Crystal record: In4AlGa3S2Se6 (P3m1)

In4AlGa3S2Se6 was built from In2Ga2SSe3 (P3m1; itself made from GaSe by substitution) by replacing 25% of the Ga by Al in an ordered pattern. Its cell repeats the parent's along one axis only, so it is a superlattice, whose gap and energy can be far from those of a well-mixed alloy.

The geometry is from PBE+D3(BJ) (420 eV cutoff) under symmetry constraints. Single-point runs followed with the hybrid B3LYP. Values from the machine-learned potential PET-OMat-S+D3(BJ) follow a separate relaxation.

Computing times, on virtual CPUs of a shared Intel Xeon (Granite Rapids) server
Method | k-points | One run
PBE+D3(BJ) | 8×8×1 | 3.4 min on 1 CPU
B3LYP | 4×4×1 | 7 min on 2 CPUs
PET-OMat-S+D3(BJ) | n/a | under 1 s on 1 CPU
One run is the wall time to compute the 16-atom cell from scratch, at fixed geometry with those k-points, plus any analysis of its bands, orbitals and charges, which differs between methods.

The formation energy's elemental references include the S8 molecule.

The crystal is trigonal (P3m1). Its primitive cell in extended XYZ format, in Å:
16
Lattice="1.9196 3.3248 0 1.9196 -3.3248 0 0 0 -32.6039" pbc="T T T"
S 0 0 -1.674
S 0 0 -17.954
Al 1.92 1.108 -2.584
Ga 1.92 1.108 -18.925
Ga 0 0 -10.89
Ga 0 0 -27.194
Se 1.92 1.108 -9.741
Se 1.92 1.108 -26.045
Se 0 0 -6.644
Se 0 0 -22.948
Se 1.92 1.108 -14.905
Se 1.92 1.108 -31.209
In 0 0 -13.51
In 0 0 -29.814
In 1.92 1.108 -5.243
In 1.92 1.108 -21.551

Band gap (eV): PBE+D3(BJ) gives 0.55, B3LYP gives 1.58
Formation energy (eV/atom): PBE+D3(BJ) gives −0.539, PET-OMat-S+D3(BJ) gives −0.541
Volume per atom (Å³): PBE+D3(BJ) gives 26.01, PET-OMat-S+D3(BJ) gives 25.99
Harmonic-mean electron mass (m_e): PBE+D3(BJ) gives 0.126

In PBE+D3(BJ) the gap is direct in this ordered cell.

At 0 K, PET-OMat-S+D3(BJ) finds a vibration that is very soft or unstable.